Crystal record: CaCu2GaGe (Imm2)

The starting structure is a calculated one from the Alexandria database (agm005002920).

How was it computed?
Structure relaxed by r2SCAN in our DFT code. Relaxed separately: PBEsol (our DFT code) and the machine-learned potential MACE-MPA-0.

Computing times, on virtual CPUs of a shared AMD EPYC server
Method | k-points | One run
r2SCAN (our DFT code) | 9×9×9 | 80 s on 1 CPU
r2SCAN (VASP) | 9×9×9 | not given
PBEsol (our DFT code) | 9×9×9 | 48 s on 1 CPU
r2SCAN+SOC (our DFT code) | 9×9×9 | 1.7 min on 2 CPUs
TM (VASP) | 9×9×9 | not given
HSE06 (our DFT code) | 9×9×9 | 1.9 min on 8 CPUs
HSE03 (our DFT code) | 9×9×9 | 2.2 min on 8 CPUs
MACE-MPA-0 | n/a | under 1 s on 1 CPU
One run is the wall time to compute the 5-atom cell from scratch, at fixed geometry with those k-points, plus any analysis of its bands, orbitals and charges, which differs between methods.

The density of states is a broadened average over interpolated bands, and can be 20% or more from the value at the Fermi level itself.

Where are the atoms?
The crystal is orthorhombic (Imm2). Its primitive cell in POSCAR format:
CaCu2GaGe
1.0
4.0382 0 0
0 4.118 0
2.0191 -2.059 5.2196
Ca Cu Ga Ge
1 2 1 1
Direct
0.9993 0.0007 0.0015
0.6156 0.3844 0.7689
0.2568 0.2432 0.4865
0.7395 0.7605 0.5211
0.3876 0.6124 0.2249

What is known of its stability?
At 0 K, PBEsol finds no imaginary vibration at the zone centre.

What does the calculation predict?
Property | r2SCAN | PBEsol | MACE-MPA-0
Formation energy (eV/atom) | −0.342 | −0.334 | −0.333
Volume per atom (Å³) | 17.36 | 17.02 | 17.90
Bulk modulus (GPa) | n/a | 84 | 69
Density of states at E_F (states/eV per atom) | 0.36 | 0.40 | n/a
Highest phonon at Γ (cm⁻¹) | n/a | 244 | 212

It has no band gap in r2SCAN. It has none in HSE06 or HSE03 either.